Ta4B2AsS (P-6m2)

This crystal was built from Ta4C2AsS (P-6m2) by replacing C by B.

The geometry is from r2SCAN (our DFT code, 500 eV cutoff) under symmetry constraints. Values from PBEsol (our DFT code) follow a separate relaxation.

Computing times, on virtual CPUs of a shared AMD EPYC server
Method | k-points | One run
r2SCAN (our DFT code) | 14×14×4 | 80 s on 1 CPU
PBEsol (our DFT code) | 14×14×4 | 50 s on 1 CPU
r2SCAN+SOC (our DFT code) | 14×14×4 | 2.5 min on 1 CPU
HSE06 (our DFT code) | 11×11×3 | 54 s on 6 CPUs
One run is the wall time to compute the 8-atom cell from scratch, at fixed geometry with those k-points, plus any analysis of its bands, orbitals and charges, which differs between methods.

The formation energy's elemental references include the S8 molecule. The resistivity is only the part that phonons cause in a perfect, ordered crystal, by the Boltzmann equation with harmonic phonons and no thermal expansion. In tests, half of 74 compounds measured 1.1 to 2 times r2SCAN's value, or 1.2 to 2.1 times PBEsol's, in part from their defects. A quarter measured more, carbides often several times as much, and a few about a third less than was computed. Spin-orbit coupling is left out, and can matter with Ta: in tests with Ta, W, Re, Ir and Pt, leaving it out put the resistivity 4 to 36% low. The mean over directions is the inverse of the mean conductivity, and is near a polycrystal's value.

The crystal is hexagonal, P-6m2 (No. 187), with a = 3.368 Å, c = 11.670 Å. Its sites are B 2h (1/3, 2/3, 0.2538); S 1b (0, 0, 1/2); As 1e (2/3, 1/3, 0); Ta 2i (2/3, 1/3, 0.3528), 2g (0, 0, 0.1544).

Property | Method and value
Formation energy (eV/atom) | r2SCAN gives −0.862, PBEsol gives −0.830
Volume per atom (Å³) | r2SCAN gives 14.33, PBEsol gives 14.05
Resistivity from phonons at 300 K (mean over directions), in μΩ cm | r2SCAN gives 18.8, PBEsol gives 16.3
Bulk modulus (GPa) | PBEsol gives 217

It has no band gap in r2SCAN, and the states at the Fermi level are mainly Ta d. It has none in HSE06 either. GAM in the program VASP disagrees on the formation energy, giving −0.437 eV/atom.

At 0 K, r2SCAN finds no imaginary vibration in a supercell of 400 atoms.